Computed properties of Cd2Mg3ZnS6 (Pm)

This crystal was derived from CdZn2S3 (R3m; itself made from ZnS by substitution) by replacing 75% of the Zn by Mg in an ordered pattern.

How was it computed?
Structure relaxed by PBEsol in the program VASP. Also run on that structure: the hybrid HSE06 (VASP). Relaxed separately: the machine-learned potential PET-OMAD-S.

Computing times, on virtual CPUs of a shared Intel Xeon server
Method | k-points | One run
PBEsol (VASP) | 6×4×3 | not given
r2SCAN (GPAW) | 6×4×3 | 10 min on 8 CPUs
HSE06 (VASP) | 4×2×2 | not given
B3PW91 (VASP) | 4×2×2 | not given
PET-OMAD-S | n/a | under 1 s on 1 CPU
One run is the wall time to compute the 12-atom cell from scratch, at fixed geometry with those k-points, plus any analysis of its bands, orbitals and charges, which differs between methods.

The formation energy's elemental references include the S8 molecule.

What does the calculation predict?
Property | Method and value
Band gap (eV) | PBEsol gives 1.97, HSE06 gives 3.19
Formation energy (eV/atom) | PBEsol gives −1.040, PET-OMAD-S gives −1.051
Volume per atom (Å³) | PBEsol gives 22.70, PET-OMAD-S gives 22.69
Bulk modulus (GPa) | PET-OMAD-S gives 60
Harmonic-mean electron mass (m_e) | PBEsol gives 0.200
Harmonic-mean hole mass (m_e) | PBEsol gives 0.52

In PBEsol the gap is direct in this ordered cell; the valence edge is mainly S p.

What is known of its stability?
At 0 K, PET-OMAD-S finds no imaginary vibration in a supercell of 48 atoms. Its PBEsol energy of mixing from CdZn2S3 and CdMg2S3 in the R3m structure is +4 meV/atom.

Where are the atoms?
The crystal is monoclinic (Pm). Its primitive cell in POSCAR format:
Cd2Mg3ZnS6
1.0
-2.0051 3.4729 0
-6.0283 -3.4804 0.0013
2.0078 1.1592 9.7575
S Mg Zn Cd
6 3 1 2
Direct
0 0.0983 0.2603
0.5 0.5783 0.2662
0.5 0.027 0.5834
0 0.5254 0.5764
0 0.3054 0.9077
0.5 0.8002 0.9093
0 0.2205 0.6578
0.5 0.7178 0.658
0.5 0.9458 0.3341
0 0.4446 0.3375
0 0.0034 0.0014
0.5 0.5 0.0079